Relaxed structures: NaCuS

In NaCuS, every Na atom was replaced by Li or K. Each began in the structure of NaCuS, and the atoms and the lattice relaxed within its symmetry.

NaCuS (P-6m2), relaxed in PBEsol (VASP):
{"group": "P-6m2", "cell": {"a": 3.86, "c": 4.144}, "sites": [["Cu", "1d", "1/3", "2/3", 0.5], ["Na", "1a", 0, 0, 0], ["S", "1f", "2/3", "1/3", 0.5]]}

NaCuS (P-6m2), relaxed in SG4 (VASP):
{"group": "P-6m2", "cell": {"a": 3.862, "c": 4.136}, "sites": [["Cu", "1d", "1/3", "2/3", 0.5], ["Na", "1a", 0, 0, 0], ["S", "1f", "2/3", "1/3", 0.5]]}

NaCuS (P-6m2), relaxed in LDA (GPAW):
{"group": "P-6m2", "cell": {"a": 3.818, "c": 4.042}, "sites": [["Cu", "1d", "1/3", "2/3", 0.5], ["Na", "1a", 0, 0, 0], ["S", "1f", "2/3", "1/3", 0.5]]}

NaCuS (P-6m2), relaxed in revTPSS (VASP):
{"group": "P-6m2", "cell": {"a": 3.908, "c": 4.115}, "sites": [["Cu", "1d", "1/3", "2/3", 0.5], ["Na", "1a", 0, 0, 0], ["S", "1f", "2/3", "1/3", 0.5]]}

LiCuS (P-6m2), unstable to distortion according to a learned potential, relaxed in PBEsol (VASP):
{"group": "P-6m2", "cell": {"a": 3.799, "c": 3.649}, "sites": [["Cu", "1d", "1/3", "2/3", 0.5], ["Li", "1a", 0, 0, 0], ["S", "1f", "2/3", "1/3", 0.5]]}

LiCuS (P-6m2), unstable to distortion according to a learned potential, relaxed in SG4 (VASP):
{"group": "P-6m2", "cell": {"a": 3.799, "c": 3.624}, "sites": [["Cu", "1d", "1/3", "2/3", 0.5], ["Li", "1a", 0, 0, 0], ["S", "1f", "2/3", "1/3", 0.5]]}

LiCuS (P-6m2), unstable to distortion according to a learned potential, relaxed in LDA (GPAW):
{"group": "P-6m2", "cell": {"a": 3.761, "c": 3.6}, "sites": [["Cu", "1d", "1/3", "2/3", 0.5], ["Li", "1a", 0, 0, 0], ["S", "1f", "2/3", "1/3", 0.5]]}

LiCuS (P-6m2), unstable to distortion according to a learned potential, relaxed in revTPSS (VASP):
{"group": "P-6m2", "cell": {"a": 3.841, "c": 3.631}, "sites": [["Cu", "1d", "1/3", "2/3", 0.5], ["Li", "1a", 0, 0, 0], ["S", "1f", "2/3", "1/3", 0.5]]}

KCuS (P-6m2), relaxed in PBEsol (VASP):
{"group": "P-6m2", "cell": {"a": 3.92, "c": 4.753}, "sites": [["Cu", "1d", "1/3", "2/3", 0.5], ["K", "1a", 0, 0, 0], ["S", "1f", "2/3", "1/3", 0.5]]}

KCuS (P-6m2), relaxed in SG4 (VASP):
{"group": "P-6m2", "cell": {"a": 3.921, "c": 4.763}, "sites": [["Cu", "1d", "1/3", "2/3", 0.5], ["K", "1a", 0, 0, 0], ["S", "1f", "2/3", "1/3", 0.5]]}

KCuS (P-6m2), relaxed in LDA (GPAW):
{"group": "P-6m2", "cell": {"a": 3.873, "c": 4.624}, "sites": [["Cu", "1d", "1/3", "2/3", 0.5], ["K", "1a", 0, 0, 0], ["S", "1f", "2/3", "1/3", 0.5]]}

KCuS (P-6m2), relaxed in revTPSS (VASP):
{"group": "P-6m2", "cell": {"a": 3.975, "c": 4.765}, "sites": [["Cu", "1d", "1/3", "2/3", 0.5], ["K", "1a", 0, 0, 0], ["S", "1f", "2/3", "1/3", 0.5]]}
